Relaxed structures: LaPdAuSn2

Films of LaPdAuSn2 with (010) faces were cut to different thicknesses. Each has the bulk's composition, and bare surfaces. Indices refer to the conventional cell of the ordered crystal (P21/m). On the tetragonal axes of the simpler crystal in which Pd and Sn aren't told apart, (010) is of the type {100}. The in-plane lattice was held at the bulk's, and all atoms relaxed.

LaPdAuSn2 (P21/m), relaxed in PBEsol:
{"group": "P2_1/m", "cell": {"a": 4.649, "b": 4.621, "c": 10.627, "beta": 90.84}, "sites": [["Au", "2e", 0.2124, 0.25, 0.9993], ["La", "2e", 0.2391, 0.75, 0.2469], ["Pd", "2e", 0.2512, 0.75, 0.6209], ["Sn", "2e", 0.2518, 0.25, 0.4993], ["Sn", "2e", 0.2852, 0.75, 0.8625]]}

LaPdAuSn2 (P21/m), relaxed in r2SCAN+D3(BJ)-ATM:
{"group": "P2_1/m", "cell": {"a": 4.662, "b": 4.643, "c": 10.709, "beta": 90.78}, "sites": [["Au", "2e", 0.2171, 0.25, 0.9993], ["La", "2e", 0.2404, 0.75, 0.2461], ["Pd", "2e", 0.2511, 0.75, 0.621], ["Sn", "2e", 0.2517, 0.25, 0.4996], ["Sn", "2e", 0.2802, 0.75, 0.8621]]}

The (010) surface of LaPdAuSn2 (P21/m), 4.6 Å film, relaxed in r2SCAN:
10
Lattice="10.7344 -0.004 0 -0.0701 4.685 0 0 0 15.3144" pbc="T T F"
Sn 9.604 1.156 6.187
Au 0.193 3.519 6.431
Sn 5.33 3.473 6.45
Pd 6.924 1.127 6.711
La 2.553 1.183 6.943
La 8.112 3.498 8.371
Pd 3.741 3.554 8.604
Sn 5.334 1.207 8.864
Au 10.472 1.162 8.884
Sn 1.06 3.525 9.128

The (010) surface of LaPdAuSn2 (P21/m), 4.6 Å film, relaxed in PBEsol:
10
Lattice="10.6283 -0.0013 0 -0.0682 4.6478 0 0 0 15.3144" pbc="T T F"
Sn 9.323 1.158 6.093
Sn 5.206 3.484 6.377
Pd 6.69 1.175 6.629
Au 0.094 3.494 6.678
La 2.576 1.168 7.047
La 7.985 3.479 8.267
Au 10.466 1.152 8.637
Pd 3.87 3.472 8.685
Sn 5.354 1.162 8.937
Sn 1.238 3.489 9.221

The (010) surface of LaPdAuSn2 (P21/m), 6.9 Å film, relaxed in r2SCAN:
15
Lattice="10.7344 -0.004 0 -0.0701 4.685 0 0 0 17.6253" pbc="T T F"
Sn 9.031 1.174 6.105
Sn 5.252 3.553 6.418
Au 10.378 3.535 6.514
La 2.837 1.188 6.774
Pd 6.487 1.227 6.763
Au 10.628 1.175 8.437
Sn 1.348 3.531 8.757
La 8.042 3.503 8.767
Pd 3.939 3.494 8.924
Sn 5.234 1.166 9.047
La 2.455 1.201 11.017
Pd 6.949 1.202 11.002
Sn 9.611 1.169 11.072
Au 0.221 3.532 11.295
Sn 5.419 3.525 11.296

The (010) surface of LaPdAuSn2 (P21/m), 6.9 Å film, relaxed in PBEsol:
15
Lattice="10.6283 -0.0013 0 -0.0682 4.6478 0 0 0 17.6253" pbc="T T F"
Sn 8.969 1.158 6.106
Sn 5.176 3.528 6.425
Au 10.316 3.501 6.538
Pd 6.436 1.221 6.732
La 2.755 1.178 6.808
Au 10.499 1.167 8.467
Sn 1.318 3.504 8.791
La 7.974 3.473 8.763
Pd 3.895 3.47 8.914
Sn 5.194 1.162 9.005
La 2.458 1.19 10.985
Pd 6.869 1.203 10.982
Sn 9.507 1.161 11.085
Au 0.236 3.504 11.315
Sn 5.369 3.506 11.271

The (010) surface of LaPdAuSn2 (P21/m), 9.2 Å film, relaxed in r2SCAN:
20
Lattice="10.7344 -0.004 0 -0.0701 4.685 0 0 0 19.9358" pbc="T T F"
Sn 9.491 1.161 6.131
Sn 5.321 3.498 6.331
Pd 6.843 1.167 6.545
Au 0.129 3.518 6.574
La 2.639 1.163 6.763
La 8.128 3.512 8.591
Au -0.005 1.132 8.668
Sn 5.423 1.166 8.739
Pd 4.066 3.492 8.8
Sn 1.483 3.488 9.016
Sn 9.181 1.193 10.92
Pd 6.598 1.189 11.136
Sn 5.241 3.515 11.197
La 2.536 1.169 11.345
Au 10.669 3.549 11.268
La 8.026 3.518 13.173
Au 10.535 1.163 13.362
Pd 3.821 3.514 13.391
Sn 5.343 1.183 13.605
Sn 1.174 3.52 13.805

The (010) surface of LaPdAuSn2 (P21/m), 9.2 Å film, relaxed in PBEsol:
20
Lattice="10.6283 -0.0013 0 -0.0682 4.6478 0 0 0 19.9358" pbc="T T F"
Sn 9.348 1.153 6.106
Sn 5.281 3.478 6.338
Pd 6.738 1.169 6.565
Au 0.074 3.489 6.645
La 2.639 1.154 6.834
Au 0.003 1.137 8.602
La 8.042 3.481 8.609
Sn 5.374 1.158 8.782
Pd 4.003 3.466 8.772
Sn 1.443 3.473 9.08
Sn 9.118 1.174 10.855
Pd 6.557 1.181 11.164
Sn 5.186 3.489 11.154
La 2.518 1.165 11.327
Au 10.557 3.509 11.334
La 7.921 3.492 13.102
Au 10.486 1.157 13.291
Pd 3.822 3.477 13.371
Sn 5.279 1.168 13.598
Sn 1.213 3.494 13.829

The (010) surface of LaPdAuSn2 (P21/m), 9.2 Å film, relaxed in r2SCAN+D3(BJ)-ATM:
20
Lattice="10.7039 0.0008 0 -0.0678 4.6644 0 0 0 19.9358" pbc="T T F"
Sn 9.455 1.16 6.141
Sn 5.299 3.488 6.336
Pd 6.816 1.168 6.55
Au 0.13 3.502 6.58
La 2.633 1.159 6.76
La 8.096 3.5 8.606
Au -0.01 1.129 8.672
Sn 5.402 1.163 8.745
Pd 4.051 3.479 8.806
Sn 1.478 3.474 9.015
Sn 9.158 1.191 10.92
Pd 6.585 1.186 11.13
Sn 5.234 3.502 11.191
La 2.54 1.165 11.33
Au 10.646 3.537 11.263
La 8.004 3.506 13.176
Au 10.506 1.163 13.356
Pd 3.82 3.497 13.385
Sn 5.337 1.177 13.6
Sn 1.181 3.505 13.794
